Relaxed structures: In2Si2O7

Biaxial strain was applied to In2Si2O7 in the (001) plane. Positive strain is tensile. The atoms and the rest of the lattice relaxed, so that the only stress is the imposed one.

In2Si2O7 (C2/m), -1% biaxial strain in the (001) plane, relaxed in PBEsol (VASP):
{"group": "C2/m", "cell": {"a": 6.567, "b": 8.572, "c": 4.776, "beta": 102.2}, "sites": [["In", "4g", 0, 0.3069, 0], ["O", "2c", 0, 0, 0.5], ["O", "4i", 0.1067, 0.5, 0.2825], ["O", "8j", 0.2375, 0.158, 0.221], ["Si", "4i", 0.2245, 0, 0.4118]]}

In2Si2O7 (C2/m), +1% biaxial strain in the (001) plane, relaxed in PBEsol (VASP):
{"group": "C2/m", "cell": {"a": 6.7, "b": 8.745, "c": 4.687, "beta": 103.04}, "sites": [["In", "4g", 0, 0.3083, 0], ["O", "2c", 0, 0, 0.5], ["O", "4i", 0.1084, 0.5, 0.2827], ["O", "8j", 0.2338, 0.1558, 0.216], ["Si", "4i", 0.2193, 0, 0.4077]]}

In2Si2O7 (C2/m), +2% biaxial strain in the (001) plane, relaxed in PBEsol (VASP):
{"group": "C2/m", "cell": {"a": 6.766, "b": 8.832, "c": 4.642, "beta": 103.45}, "sites": [["In", "4g", 0, 0.309, 0], ["O", "2c", 0, 0, 0.5], ["O", "4i", 0.1092, 0.5, 0.2829], ["O", "8j", 0.2317, 0.1547, 0.2133], ["Si", "4i", 0.2166, 0, 0.4054]]}

In2Si2O7 (C2/m), +2% biaxial strain in the (001) plane, other dimensions held, relaxed in PBEsol (VASP):
{"group": "C2/m", "cell": {"a": 6.766, "b": 8.832, "c": 4.736, "beta": 102.87}, "sites": [["In", "4g", 0, 0.3095, 0], ["O", "2c", 0, 0, 0.5], ["O", "4i", 0.1105, 0.5, 0.2846], ["O", "8j", 0.2321, 0.1545, 0.2145], ["Si", "4i", 0.2178, 0, 0.4071]]}
